Relaxed structures: TeSe3

A uniaxial stress strained TeSe3 along [001]. Positive strain is tensile. The atoms and the rest of the lattice relaxed, so that the only stress is the imposed one.

TeSe3 (P4/mmm), unstable to distortion according to a learned potential, relaxed in LDA (GPAW):
{"group": "P4/mmm", "cell": {"a": 5.693, "c": 2.906}, "sites": [["Se", "1b", 0, 0, 0.5], ["Se", "2e", 0, 0.5, 0.5], ["Te", "1d", 0.5, 0.5, 0.5]]}

TeSe3 (P4/mmm), unstable to distortion according to a learned potential, relaxed in r2SCAN+D3(BJ) (VASP):
{"group": "P4/mmm", "cell": {"a": 5.753, "c": 2.949}, "sites": [["Se", "1b", 0, 0, 0.5], ["Se", "2e", 0, 0.5, 0.5], ["Te", "1d", 0.5, 0.5, 0.5]]}

TeSe3 (P4/mmm), -0.8% uniaxial strain along [001], relaxed in r2SCAN (VASP):
{"group": "P4/mmm", "cell": {"a": 5.793, "c": 2.947}, "sites": [["Se", "1b", 0, 0, 0.5], ["Se", "2e", 0, 0.5, 0.5], ["Te", "1d", 0.5, 0.5, 0.5]]}

TeSe3 (P4/mmm), -0.8% uniaxial strain along [001], relaxed in PBEsol (VASP):
{"group": "P4/mmm", "cell": {"a": 5.743, "c": 2.909}, "sites": [["Se", "1b", 0, 0, 0.5], ["Se", "2e", 0, 0.5, 0.5], ["Te", "1d", 0.5, 0.5, 0.5]]}

TeSe3 (P4/mmm), -0.8% uniaxial strain along [001], relaxed in LDA (GPAW):
{"group": "P4/mmm", "cell": {"a": 5.7, "c": 2.883}, "sites": [["Se", "1b", 0, 0, 0.5], ["Se", "2e", 0, 0.5, 0.5], ["Te", "1d", 0.5, 0.5, 0.5]]}

TeSe3 (P4/mmm), -0.8% uniaxial strain along [001], relaxed in r2SCAN+D3(BJ) (VASP):
{"group": "P4/mmm", "cell": {"a": 5.761, "c": 2.925}, "sites": [["Se", "1b", 0, 0, 0.5], ["Se", "2e", 0, 0.5, 0.5], ["Te", "1d", 0.5, 0.5, 0.5]]}

TeSe3 (P4/mmm), +0.8% uniaxial strain along [001], relaxed in r2SCAN (VASP):
{"group": "P4/mmm", "cell": {"a": 5.772, "c": 2.995}, "sites": [["Se", "1b", 0, 0, 0.5], ["Se", "2e", 0, 0.5, 0.5], ["Te", "1d", 0.5, 0.5, 0.5]]}

TeSe3 (P4/mmm), +0.8% uniaxial strain along [001], relaxed in PBEsol (VASP):
{"group": "P4/mmm", "cell": {"a": 5.724, "c": 2.956}, "sites": [["Se", "1b", 0, 0, 0.5], ["Se", "2e", 0, 0.5, 0.5], ["Te", "1d", 0.5, 0.5, 0.5]]}

TeSe3 (P4/mmm), +0.8% uniaxial strain along [001], relaxed in LDA (GPAW):
{"group": "P4/mmm", "cell": {"a": 5.682, "c": 2.93}, "sites": [["Se", "1b", 0, 0, 0.5], ["Se", "2e", 0, 0.5, 0.5], ["Te", "1d", 0.5, 0.5, 0.5]]}

TeSe3 (P4/mmm), +0.8% uniaxial strain along [001], relaxed in r2SCAN+D3(BJ) (VASP):
{"group": "P4/mmm", "cell": {"a": 5.741, "c": 2.972}, "sites": [["Se", "1b", 0, 0, 0.5], ["Se", "2e", 0, 0.5, 0.5], ["Te", "1d", 0.5, 0.5, 0.5]]}

TeSe3 (P4/mmm), +1.6% uniaxial strain along [001], relaxed in r2SCAN (VASP):
{"group": "P4/mmm", "cell": {"a": 5.757, "c": 3.018}, "sites": [["Se", "1b", 0, 0, 0.5], ["Se", "2e", 0, 0.5, 0.5], ["Te", "1d", 0.5, 0.5, 0.5]]}

TeSe3 (P4/mmm), +1.6% uniaxial strain along [001], relaxed in PBEsol (VASP):
{"group": "P4/mmm", "cell": {"a": 5.713, "c": 2.979}, "sites": [["Se", "1b", 0, 0, 0.5], ["Se", "2e", 0, 0.5, 0.5], ["Te", "1d", 0.5, 0.5, 0.5]]}

TeSe3 (P4/mmm), +1.6% uniaxial strain along [001], relaxed in LDA (GPAW):
{"group": "P4/mmm", "cell": {"a": 5.67, "c": 2.953}, "sites": [["Se", "1b", 0, 0, 0.5], ["Se", "2e", 0, 0.5, 0.5], ["Te", "1d", 0.5, 0.5, 0.5]]}

TeSe3 (P4/mmm), +1.6% uniaxial strain along [001], relaxed in r2SCAN+D3(BJ) (VASP):
{"group": "P4/mmm", "cell": {"a": 5.726, "c": 2.995}, "sites": [["Se", "1b", 0, 0, 0.5], ["Se", "2e", 0, 0.5, 0.5], ["Te", "1d", 0.5, 0.5, 0.5]]}

TeSe3 (P4/mmm), +1.6% uniaxial strain along [001], other dimensions held, relaxed in r2SCAN (VASP):
{"group": "P4/mmm", "cell": {"a": 5.787, "c": 3.018}, "sites": [["Se", "1b", 0, 0, 0.5], ["Se", "2e", 0, 0.5, 0.5], ["Te", "1d", 0.5, 0.5, 0.5]]}

TeSe3 (P4/mmm), +1.6% uniaxial strain along [001], other dimensions held, relaxed in PBEsol (VASP):
{"group": "P4/mmm", "cell": {"a": 5.736, "c": 2.979}, "sites": [["Se", "1b", 0, 0, 0.5], ["Se", "2e", 0, 0.5, 0.5], ["Te", "1d", 0.5, 0.5, 0.5]]}

TeSe3 (P4/mmm), +1.6% uniaxial strain along [001], other dimensions held, relaxed in LDA (GPAW):
{"group": "P4/mmm", "cell": {"a": 5.693, "c": 2.953}, "sites": [["Se", "1b", 0, 0, 0.5], ["Se", "2e", 0, 0.5, 0.5], ["Te", "1d", 0.5, 0.5, 0.5]]}

TeSe3 (P4/mmm), +1.6% uniaxial strain along [001], other dimensions held, relaxed in r2SCAN+D3(BJ) (VASP):
{"group": "P4/mmm", "cell": {"a": 5.754, "c": 2.995}, "sites": [["Se", "1b", 0, 0, 0.5], ["Se", "2e", 0, 0.5, 0.5], ["Te", "1d", 0.5, 0.5, 0.5]]}
